Computed properties of BAlNAs (Pmc21)

BAlNAs was modelled from GaAlNP (Pmc21; itself made from GaN by substitution) by replacing Ga by B, then replacing P by As.

VASP relaxed the cell in PBEsol, with PBE PAW potentials (B, N, Al, As), a 520 eV cutoff, Gaussian smearing of 0.1 eV. That geometry also served for the hybrid HSE06@PBE (GPAW) and r2SCAN+D3(BJ) (VASP). A copy was also relaxed with the machine-learned potential MACE-MPA-0.

Computing times, on virtual CPUs of a shared server
Method | k-points | One run
PBEsol (VASP) | 11×7×7 | not given
r2SCAN+D3(BJ) (VASP) | 11×7×7 | not given
HSE06@PBE (GPAW) | 6×4×4 | 5.9 min on 2 CPUs
MACE-MPA-0 | n/a | under 1 s on 1 CPU
One run is the wall time to compute the 8-atom cell from scratch, at fixed geometry with those k-points, plus any analysis of its bands, orbitals and charges, which differs between methods.

The HSE06@PBE k-mesh misses a band edge, which was reached by a step of 0.08 eV along the PBEsol bands.

{"space_group": "Pmc21 (No. 26)", "abc_angstrom": [3.329, 5.889, 5.053], "angles": [90, 90, 90], "sites": [["N", "2a", 0, 0.606, 0.135], ["Al", "2b", 0.5, 0.2359, 0.5676], ["As", "2b", 0.5, 0.1909, 0.0906], ["B", "2a", 0, 0.6116, 0.4568]]}

B has 2 As at 2.14 and 2 N at 1.57 to 1.63 Å.

At 0 K, PBEsol finds no imaginary vibration at the zone centre.

Property | Method and value
Band gap (eV) | PBEsol gives 0.08, HSE06@PBE gives 0.74, r2SCAN+D3(BJ) gives 0.44
Formation energy (eV/atom) | PBEsol gives −0.472, MACE-MPA-0 gives −0.445
Volume per atom (Å³) | PBEsol gives 12.38, MACE-MPA-0 gives 13.11
Bulk modulus (GPa) | PBEsol gives 150, MACE-MPA-0 gives 94
Harmonic-mean electron mass (m_e) | r2SCAN+D3(BJ) gives 0.290
Harmonic-mean hole mass (m_e) | r2SCAN+D3(BJ) gives 0.25